Relaxed structures: Sn3C2Ge

Biaxial strain was applied to Sn3C2Ge in the (0001) plane. Positive strain is tensile. Indices refer to the conventional cell of the ordered crystal (P3m1). The atoms and the rest of the lattice relaxed, so that the only stress is the imposed one.

Sn3C2Ge (P3m1), relaxed in PBEsol (GPAW):
{"group": "P3m1", "cell": {"a": 3.749, "c": 19.206}, "sites": [["C", "1a", 0, 0, 0.3929], ["C", "1b", "1/3", "2/3", 0.0411], ["C", "1b", "1/3", "2/3", 0.6895], ["C", "1c", "2/3", "1/3", 0.5415], ["Ge", "1a", 0, 0, 0.8702], ["Ge", "1c", "2/3", "1/3", 0.2222], ["Sn", "1a", 0, 0, 0.0075], ["Sn", "1a", 0, 0, 0.5077], ["Sn", "1b", "1/3", "2/3", 0.1552], ["Sn", "1b", "1/3", "2/3", 0.8033], ["Sn", "1c", "2/3", "1/3", 0.3595], ["Sn", "1c", "2/3", "1/3", 0.6556]]}

Sn3C2Ge (P3m1), relaxed in revPBE+D3(BJ) (CP2K):
{"group": "P3m1", "cell": {"a": 3.774, "c": 19.243}, "sites": [["C", "1a", 0, 0, 0.392], ["C", "1b", "1/3", "2/3", 0.041], ["C", "1b", "1/3", "2/3", 0.6906], ["C", "1c", "2/3", "1/3", 0.5419], ["Ge", "1a", 0, 0, 0.8703], ["Ge", "1c", "2/3", "1/3", 0.2211], ["Sn", "1a", 0, 0, 0.0069], ["Sn", "1a", 0, 0, 0.5074], ["Sn", "1b", "1/3", "2/3", 0.1559], ["Sn", "1b", "1/3", "2/3", 0.8052], ["Sn", "1c", "2/3", "1/3", 0.3577], ["Sn", "1c", "2/3", "1/3", 0.6563]]}

Sn3C2Ge (P3m1), -1.2% biaxial strain in the (0001) plane, relaxed in PBEsol (GPAW):
{"group": "P3m1", "cell": {"a": 3.704, "c": 19.344}, "sites": [["C", "1a", 0, 0, 0.3935], ["C", "1b", "1/3", "2/3", 0.0414], ["C", "1b", "1/3", "2/3", 0.6894], ["C", "1c", "2/3", "1/3", 0.5418], ["Ge", "1a", 0, 0, 0.8709], ["Ge", "1c", "2/3", "1/3", 0.2231], ["Sn", "1a", 0, 0, 0.0072], ["Sn", "1a", 0, 0, 0.5075], ["Sn", "1b", "1/3", "2/3", 0.1547], ["Sn", "1b", "1/3", "2/3", 0.8023], ["Sn", "1c", "2/3", "1/3", 0.3594], ["Sn", "1c", "2/3", "1/3", 0.655]]}

Sn3C2Ge (P3m1), -1.2% biaxial strain in the (0001) plane, relaxed in revPBE+D3(BJ) (CP2K):
{"group": "P3m1", "cell": {"a": 3.728, "c": 19.351}, "sites": [["C", "1a", 0, 0, 0.3925], ["C", "1b", "1/3", "2/3", 0.0412], ["C", "1b", "1/3", "2/3", 0.6905], ["C", "1c", "2/3", "1/3", 0.5421], ["Ge", "1a", 0, 0, 0.8708], ["Ge", "1c", "2/3", "1/3", 0.2219], ["Sn", "1a", 0, 0, 0.0065], ["Sn", "1a", 0, 0, 0.5072], ["Sn", "1b", "1/3", "2/3", 0.1555], ["Sn", "1b", "1/3", "2/3", 0.8044], ["Sn", "1c", "2/3", "1/3", 0.3576], ["Sn", "1c", "2/3", "1/3", 0.6558]]}

Sn3C2Ge (P3m1), -2.4% biaxial strain in the (0001) plane, relaxed in PBEsol (GPAW):
{"group": "P3m1", "cell": {"a": 3.659, "c": 19.678}, "sites": [["C", "1a", 0, 0, 0.3957], ["C", "1b", "1/3", "2/3", 0.0412], ["C", "1b", "1/3", "2/3", 0.6885], ["C", "1c", "2/3", "1/3", 0.5425], ["Ge", "1a", 0, 0, 0.8718], ["Ge", "1c", "2/3", "1/3", 0.2256], ["Sn", "1a", 0, 0, 0.0065], ["Sn", "1a", 0, 0, 0.5076], ["Sn", "1b", "1/3", "2/3", 0.1527], ["Sn", "1b", "1/3", "2/3", 0.7996], ["Sn", "1c", "2/3", "1/3", 0.3608], ["Sn", "1c", "2/3", "1/3", 0.6537]]}

Sn3C2Ge (P3m1), -2.4% biaxial strain in the (0001) plane, relaxed in revPBE+D3(BJ) (CP2K):
{"group": "P3m1", "cell": {"a": 3.683, "c": 19.467}, "sites": [["C", "1a", 0, 0, 0.3932], ["C", "1b", "1/3", "2/3", 0.0411], ["C", "1b", "1/3", "2/3", 0.6906], ["C", "1c", "2/3", "1/3", 0.5426], ["Ge", "1a", 0, 0, 0.8715], ["Ge", "1c", "2/3", "1/3", 0.2226], ["Sn", "1a", 0, 0, 0.0058], ["Sn", "1a", 0, 0, 0.5069], ["Sn", "1b", "1/3", "2/3", 0.1548], ["Sn", "1b", "1/3", "2/3", 0.804], ["Sn", "1c", "2/3", "1/3", 0.3574], ["Sn", "1c", "2/3", "1/3", 0.6556]]}

Sn3C2Ge (P3m1), -3.6% biaxial strain in the (0001) plane, relaxed in PBEsol (GPAW):
{"group": "P3m1", "cell": {"a": 3.614, "c": 20.365}, "sites": [["C", "1a", 0, 0, 0.4021], ["C", "1b", "1/3", "2/3", 0.0375], ["C", "1b", "1/3", "2/3", 0.6864], ["C", "1c", "2/3", "1/3", 0.5447], ["Ge", "1a", 0, 0, 0.8702], ["Ge", "1c", "2/3", "1/3", 0.2317], ["Sn", "1a", 0, 0, 0.0042], ["Sn", "1a", 0, 0, 0.5095], ["Sn", "1b", "1/3", "2/3", 0.148], ["Sn", "1b", "1/3", "2/3", 0.7939], ["Sn", "1c", "2/3", "1/3", 0.3664], ["Sn", "1c", "2/3", "1/3", 0.6517]]}

Sn3C2Ge (P3m1), -3.6% biaxial strain in the (0001) plane, other dimensions held, relaxed in PBEsol (GPAW):
{"group": "P3m1", "cell": {"a": 3.614, "c": 19.207}, "sites": [["C", "1a", 0, 0, 0.3944], ["C", "1b", "1/3", "2/3", 0.0407], ["C", "1b", "1/3", "2/3", 0.6889], ["C", "1c", "2/3", "1/3", 0.542], ["Ge", "1a", 0, 0, 0.8727], ["Ge", "1c", "2/3", "1/3", 0.2254], ["Sn", "1a", 0, 0, 0.0063], ["Sn", "1a", 0, 0, 0.5074], ["Sn", "1b", "1/3", "2/3", 0.1532], ["Sn", "1b", "1/3", "2/3", 0.801], ["Sn", "1c", "2/3", "1/3", 0.3597], ["Sn", "1c", "2/3", "1/3", 0.6544]]}

Sn3C2Ge (P3m1), -3.6% biaxial strain in the (0001) plane, other dimensions held, relaxed in revPBE+D3(BJ) (CP2K):
{"group": "P3m1", "cell": {"a": 3.638, "c": 19.243}, "sites": [["C", "1a", 0, 0, 0.3931], ["C", "1b", "1/3", "2/3", 0.041], ["C", "1b", "1/3", "2/3", 0.6904], ["C", "1c", "2/3", "1/3", 0.5424], ["Ge", "1a", 0, 0, 0.8723], ["Ge", "1c", "2/3", "1/3", 0.2234], ["Sn", "1a", 0, 0, 0.0058], ["Sn", "1a", 0, 0, 0.5068], ["Sn", "1b", "1/3", "2/3", 0.1547], ["Sn", "1b", "1/3", "2/3", 0.8038], ["Sn", "1c", "2/3", "1/3", 0.3572], ["Sn", "1c", "2/3", "1/3", 0.6554]]}
